Crystal record: K5AuAsP (P63mc)

This crystal was built from K5AuAs2 (P63/mmc) by replacing 50% of the As by P in an ordered pattern.

Structure relaxed by PBEsol in the program GPAW. Also run on that structure: the hybrid HSE06+D3(BJ) (VASP) and MS2 (GPAW). Relaxed separately: the machine-learned potential PET-OMAD-S.

Computing times, on virtual CPUs of a shared server
Method | k-points | One run
PBEsol (GPAW) | 5×5×2 | 5.6 min on 2 CPUs
MS2 (GPAW) | 5×5×2 | 22 min on 8 CPUs
HSE06+D3(BJ) (VASP) | 3×3×1 | not given
PET-OMAD-S | n/a | under 1 s on 1 CPU
One run is the wall time to compute the 16-atom cell from scratch, at fixed geometry with those k-points, plus any analysis of its bands, orbitals and charges, which differs between methods.

The formation energy's elemental references include orthorhombic P. In PBEsol, the valence edge lies off the points of symmetry and was only roughly located, which at times puts the hole mass 10% or more off.

Property | Method and value
Band gap (eV) | PBEsol gives 0.48, HSE06+D3(BJ) gives 1.16, MS2 gives 0.83
Formation energy (eV/atom) | PBEsol gives −0.402, PET-OMAD-S gives −0.399
Volume per atom (Å³) | PBEsol gives 32.53, PET-OMAD-S gives 32.60
Harmonic-mean electron mass (m_e) | PBEsol gives 0.256
Harmonic-mean hole mass (m_e) | PBEsol gives 2.55

In PBEsol the gap is indirect; the valence edge is mainly As p, P p and Au d. RevPBE in the program VASP disagrees on the volume per atom, giving 36.10 Å³.

At 0 K, PET-OMAD-S finds a vibration that is very soft or unstable.

data_K5AuAsP
_symmetry_space_group_name_H-M 'P63mc'
_symmetry_Int_Tables_number 186
_cell_length_a 5.64
_cell_length_b 5.64
_cell_length_c 18.893
_cell_angle_alpha 90
_cell_angle_beta 90
_cell_angle_gamma 120
loop_
_atom_site_label
_atom_site_fract_x
_atom_site_fract_y
_atom_site_fract_z
K1 0.6667 0.3333 0.0514
K2 0.6667 0.3333 0.4532
K3 0 0 0.145
K4 0 0 0.3534
K5 0.6667 0.3333 0.2558
P1 0.3333 0.6667 0.1194
As1 0.3333 0.6667 0.3773
Au1 0.3333 0.6667 0.2446